Relaxed structures: TiRhPtCu

In TiRhPtCu at 6 GPa, every Rh atom was replaced by Co, Ni or Ru. Each began in the structure of TiRhPtCu, and the atoms and the lattice relaxed at 6 GPa within its symmetry.

TiRhPtCu (Pmmm), at 6 GPa, relaxed in LDA+SOC (our DFT code):
{"group": "Pmmm", "cell": {"a": 3.474, "b": 3.782, "c": 3.937}, "sites": [["Cu", "1g", 0, 0.5, 0.5], ["Pt", "1d", 0.5, 0, 0.5], ["Rh", "1f", 0.5, 0.5, 0], ["Ti", "1a", 0, 0, 0]]}

TiRhPtCu (Pmmm), at 6 GPa, relaxed in r2SCAN+SOC (our DFT code):
{"group": "Pmmm", "cell": {"a": 3.499, "b": 3.842, "c": 3.999}, "sites": [["Cu", "1g", 0, 0.5, 0.5], ["Pt", "1d", 0.5, 0, 0.5], ["Rh", "1f", 0.5, 0.5, 0], ["Ti", "1a", 0, 0, 0]]}

TiRhPtCu (Pmmm), at 6 GPa, relaxed in HSE12s (our DFT code):
{"group": "Pmmm", "cell": {"a": 3.431, "b": 3.855, "c": 4.035}, "sites": [["Cu", "1g", 0, 0.5, 0.5], ["Pt", "1d", 0.5, 0, 0.5], ["Rh", "1f", 0.5, 0.5, 0], ["Ti", "1a", 0, 0, 0]]}

TiCoPtCu (Pmmm), at 6 GPa, relaxed in r2SCAN (our DFT code):
{"group": "Pmmm", "cell": {"a": 3.488, "b": 3.707, "c": 3.885}, "sites": [["Co", "1f", 0.5, 0.5, 0], ["Cu", "1g", 0, 0.5, 0.5], ["Pt", "1d", 0.5, 0, 0.5], ["Ti", "1a", 0, 0, 0]]}

TiCoPtCu (Pmmm), at 6 GPa, relaxed in PBEsol (VASP):
{"group": "Pmmm", "cell": {"a": 3.484, "b": 3.678, "c": 3.863}, "sites": [["Co", "1f", 0.5, 0.5, 0], ["Cu", "1g", 0, 0.5, 0.5], ["Pt", "1d", 0.5, 0, 0.5], ["Ti", "1a", 0, 0, 0]]}

TiCoPtCu (Pmmm), at 6 GPa, relaxed in LDA+SOC (our DFT code):
{"group": "Pmmm", "cell": {"a": 3.46, "b": 3.64, "c": 3.826}, "sites": [["Co", "1f", 0.5, 0.5, 0], ["Cu", "1g", 0, 0.5, 0.5], ["Pt", "1d", 0.5, 0, 0.5], ["Ti", "1a", 0, 0, 0]]}

TiCoPtCu (Pmmm), at 6 GPa, relaxed in r2SCAN+SOC (our DFT code):
{"group": "Pmmm", "cell": {"a": 3.489, "b": 3.704, "c": 3.881}, "sites": [["Co", "1f", 0.5, 0.5, 0], ["Cu", "1g", 0, 0.5, 0.5], ["Pt", "1d", 0.5, 0, 0.5], ["Ti", "1a", 0, 0, 0]]}

TiCoPtCu (Pmmm), at 6 GPa, relaxed in HSE06 (our DFT code):
{"group": "Pmmm", "cell": {"a": 3.432, "b": 3.733, "c": 3.908}, "sites": [["Co", "1f", 0.5, 0.5, 0], ["Cu", "1g", 0, 0.5, 0.5], ["Pt", "1d", 0.5, 0, 0.5], ["Ti", "1a", 0, 0, 0]]}

TiCoPtCu (Pmmm), at 6 GPa, relaxed in HSE12s (our DFT code):
{"group": "Pmmm", "cell": {"a": 3.391, "b": 3.769, "c": 3.919}, "sites": [["Co", "1f", 0.5, 0.5, 0], ["Cu", "1g", 0, 0.5, 0.5], ["Pt", "1d", 0.5, 0, 0.5], ["Ti", "1a", 0, 0, 0]]}

TiNiPtCu (Pmmm), at 6 GPa, relaxed in r2SCAN (our DFT code):
{"group": "Pmmm", "cell": {"a": 3.614, "b": 3.682, "c": 3.838}, "sites": [["Cu", "1g", 0, 0.5, 0.5], ["Ni", "1f", 0.5, 0.5, 0], ["Pt", "1d", 0.5, 0, 0.5], ["Ti", "1a", 0, 0, 0]]}

TiNiPtCu (Pmmm), at 6 GPa, relaxed in PBEsol (VASP):
{"group": "Pmmm", "cell": {"a": 3.603, "b": 3.665, "c": 3.812}, "sites": [["Cu", "1g", 0, 0.5, 0.5], ["Ni", "1f", 0.5, 0.5, 0], ["Pt", "1d", 0.5, 0, 0.5], ["Ti", "1a", 0, 0, 0]]}

TiNiPtCu (Pmmm), at 6 GPa, relaxed in LDA+SOC (our DFT code):
{"group": "Pmmm", "cell": {"a": 3.573, "b": 3.622, "c": 3.782}, "sites": [["Cu", "1g", 0, 0.5, 0.5], ["Ni", "1f", 0.5, 0.5, 0], ["Pt", "1d", 0.5, 0, 0.5], ["Ti", "1a", 0, 0, 0]]}

TiNiPtCu (Pmmm), at 6 GPa, relaxed in r2SCAN+SOC (our DFT code):
{"group": "Pmmm", "cell": {"a": 3.612, "b": 3.681, "c": 3.836}, "sites": [["Cu", "1g", 0, 0.5, 0.5], ["Ni", "1f", 0.5, 0.5, 0], ["Pt", "1d", 0.5, 0, 0.5], ["Ti", "1a", 0, 0, 0]]}

TiNiPtCu (Pmmm), at 6 GPa, relaxed in HSE06 (our DFT code):
{"group": "Pmmm", "cell": {"a": 3.577, "b": 3.685, "c": 3.876}, "sites": [["Cu", "1g", 0, 0.5, 0.5], ["Ni", "1f", 0.5, 0.5, 0], ["Pt", "1d", 0.5, 0, 0.5], ["Ti", "1a", 0, 0, 0]]}

TiNiPtCu (Pmmm), at 6 GPa, relaxed in HSE12s (our DFT code):
{"group": "Pmmm", "cell": {"a": 3.564, "b": 3.698, "c": 3.866}, "sites": [["Cu", "1g", 0, 0.5, 0.5], ["Ni", "1f", 0.5, 0.5, 0], ["Pt", "1d", 0.5, 0, 0.5], ["Ti", "1a", 0, 0, 0]]}

TiRuPtCu (Pmmm), at 6 GPa, relaxed in r2SCAN (our DFT code):
{"group": "Pmmm", "cell": {"a": 3.47, "b": 3.844, "c": 4.032}, "sites": [["Cu", "1g", 0, 0.5, 0.5], ["Pt", "1d", 0.5, 0, 0.5], ["Ru", "1f", 0.5, 0.5, 0], ["Ti", "1a", 0, 0, 0]]}

TiRuPtCu (Pmmm), at 6 GPa, relaxed in PBEsol (VASP):
{"group": "Pmmm", "cell": {"a": 3.493, "b": 3.804, "c": 3.986}, "sites": [["Cu", "1g", 0, 0.5, 0.5], ["Pt", "1d", 0.5, 0, 0.5], ["Ru", "1f", 0.5, 0.5, 0], ["Ti", "1a", 0, 0, 0]]}

TiRuPtCu (Pmmm), at 6 GPa, relaxed in LDA+SOC (our DFT code):
{"group": "Pmmm", "cell": {"a": 3.479, "b": 3.761, "c": 3.951}, "sites": [["Cu", "1g", 0, 0.5, 0.5], ["Pt", "1d", 0.5, 0, 0.5], ["Ru", "1f", 0.5, 0.5, 0], ["Ti", "1a", 0, 0, 0]]}

TiRuPtCu (Pmmm), at 6 GPa, relaxed in r2SCAN+SOC (our DFT code):
{"group": "Pmmm", "cell": {"a": 3.482, "b": 3.834, "c": 4.024}, "sites": [["Cu", "1g", 0, 0.5, 0.5], ["Pt", "1d", 0.5, 0, 0.5], ["Ru", "1f", 0.5, 0.5, 0], ["Ti", "1a", 0, 0, 0]]}

TiRuPtCu (Pmmm), at 6 GPa, relaxed in HSE06 (our DFT code):
{"group": "Pmmm", "cell": {"a": 3.374, "b": 3.897, "c": 4.072}, "sites": [["Cu", "1g", 0, 0.5, 0.5], ["Pt", "1d", 0.5, 0, 0.5], ["Ru", "1f", 0.5, 0.5, 0], ["Ti", "1a", 0, 0, 0]]}

TiRuPtCu (Pmmm), at 6 GPa, relaxed in HSE12s (our DFT code):
{"group": "Pmmm", "cell": {"a": 3.325, "b": 3.916, "c": 4.098}, "sites": [["Cu", "1g", 0, 0.5, 0.5], ["Pt", "1d", 0.5, 0, 0.5], ["Ru", "1f", 0.5, 0.5, 0], ["Ti", "1a", 0, 0, 0]]}
